Relaxed structures: Mo3Ir

Hydrostatic pressure was applied to Mo3Ir. The atoms and the lattice relaxed at each pressure.

Mo3Ir (Pm-3n), at 2.5 GPa, relaxed in r2SCAN (our DFT code):
{"group": "Pm-3n", "cell": {"a": 4.953}, "sites": [["Ir", "2a", 0, 0, 0], ["Mo", "6c", 0, 0.5, 0.25]]}

Mo3Ir (Pm-3n), at 2.5 GPa, relaxed in PBEsol (our DFT code):
{"group": "Pm-3n", "cell": {"a": 4.927}, "sites": [["Ir", "2a", 0, 0, 0], ["Mo", "6c", 0, 0.5, 0.25]]}

Mo3Ir (Pm-3n), at 2.5 GPa, relaxed in BEEF-vdW (VASP):
{"group": "Pm-3n", "cell": {"a": 4.984}, "sites": [["Ir", "2a", 0, 0, 0], ["Mo", "6c", 0, 0.5, 0.25]]}

Mo3Ir (Pm-3n), at 2.5 GPa, relaxed in AM05 (Quantum ESPRESSO):
{"group": "Pm-3n", "cell": {"a": 4.918}, "sites": [["Ir", "2a", 0, 0, 0], ["Mo", "6c", 0, 0.5, 0.25]]}

Mo3Ir (Pm-3n), at 2.5 GPa, relaxed in HSE06 (our DFT code):
{"group": "Pm-3n", "cell": {"a": 4.929}, "sites": [["Ir", "2a", 0, 0, 0], ["Mo", "6c", 0, 0.5, 0.25]]}

Mo3Ir (Pm-3n), at 2.5 GPa, relaxed in HSEsol (our DFT code):
{"group": "Pm-3n", "cell": {"a": 4.901}, "sites": [["Ir", "2a", 0, 0, 0], ["Mo", "6c", 0, 0.5, 0.25]]}

Mo3Ir (Pm-3n), at 5 GPa, relaxed in r2SCAN (our DFT code):
{"group": "Pm-3n", "cell": {"a": 4.94}, "sites": [["Ir", "2a", 0, 0, 0], ["Mo", "6c", 0, 0.5, 0.25]]}

Mo3Ir (Pm-3n), at 5 GPa, relaxed in PBEsol (our DFT code):
{"group": "Pm-3n", "cell": {"a": 4.914}, "sites": [["Ir", "2a", 0, 0, 0], ["Mo", "6c", 0, 0.5, 0.25]]}

Mo3Ir (Pm-3n), at 5 GPa, relaxed in BEEF-vdW (VASP):
{"group": "Pm-3n", "cell": {"a": 4.97}, "sites": [["Ir", "2a", 0, 0, 0], ["Mo", "6c", 0, 0.5, 0.25]]}

Mo3Ir (Pm-3n), at 5 GPa, relaxed in AM05 (Quantum ESPRESSO):
{"group": "Pm-3n", "cell": {"a": 4.906}, "sites": [["Ir", "2a", 0, 0, 0], ["Mo", "6c", 0, 0.5, 0.25]]}

Mo3Ir (Pm-3n), at 5 GPa, relaxed in HSE06 (our DFT code):
{"group": "Pm-3n", "cell": {"a": 4.917}, "sites": [["Ir", "2a", 0, 0, 0], ["Mo", "6c", 0, 0.5, 0.25]]}

Mo3Ir (Pm-3n), at 5 GPa, relaxed in HSEsol (our DFT code):
{"group": "Pm-3n", "cell": {"a": 4.89}, "sites": [["Ir", "2a", 0, 0, 0], ["Mo", "6c", 0, 0.5, 0.25]]}

Mo3Ir (Pm-3n), at 7.5 GPa, relaxed in r2SCAN (our DFT code):
{"group": "Pm-3n", "cell": {"a": 4.927}, "sites": [["Ir", "2a", 0, 0, 0], ["Mo", "6c", 0, 0.5, 0.25]]}

Mo3Ir (Pm-3n), at 7.5 GPa, relaxed in PBEsol (our DFT code):
{"group": "Pm-3n", "cell": {"a": 4.902}, "sites": [["Ir", "2a", 0, 0, 0], ["Mo", "6c", 0, 0.5, 0.25]]}

Mo3Ir (Pm-3n), at 7.5 GPa, relaxed in BEEF-vdW (VASP):
{"group": "Pm-3n", "cell": {"a": 4.956}, "sites": [["Ir", "2a", 0, 0, 0], ["Mo", "6c", 0, 0.5, 0.25]]}

Mo3Ir (Pm-3n), at 7.5 GPa, relaxed in AM05 (Quantum ESPRESSO):
{"group": "Pm-3n", "cell": {"a": 4.894}, "sites": [["Ir", "2a", 0, 0, 0], ["Mo", "6c", 0, 0.5, 0.25]]}

Mo3Ir (Pm-3n), at 7.5 GPa, relaxed in HSE06 (our DFT code):
{"group": "Pm-3n", "cell": {"a": 4.905}, "sites": [["Ir", "2a", 0, 0, 0], ["Mo", "6c", 0, 0.5, 0.25]]}

Mo3Ir (Pm-3n), at 7.5 GPa, relaxed in HSEsol (our DFT code):
{"group": "Pm-3n", "cell": {"a": 4.878}, "sites": [["Ir", "2a", 0, 0, 0], ["Mo", "6c", 0, 0.5, 0.25]]}

Mo3Ir (Pm-3n), at 7.5 GPa, relaxed in LDA (SIESTA):
{"group": "Pm-3n", "cell": {"a": 4.885}, "sites": [["Ir", "2a", 0, 0, 0], ["Mo", "6c", 0, 0.5, 0.25]]}
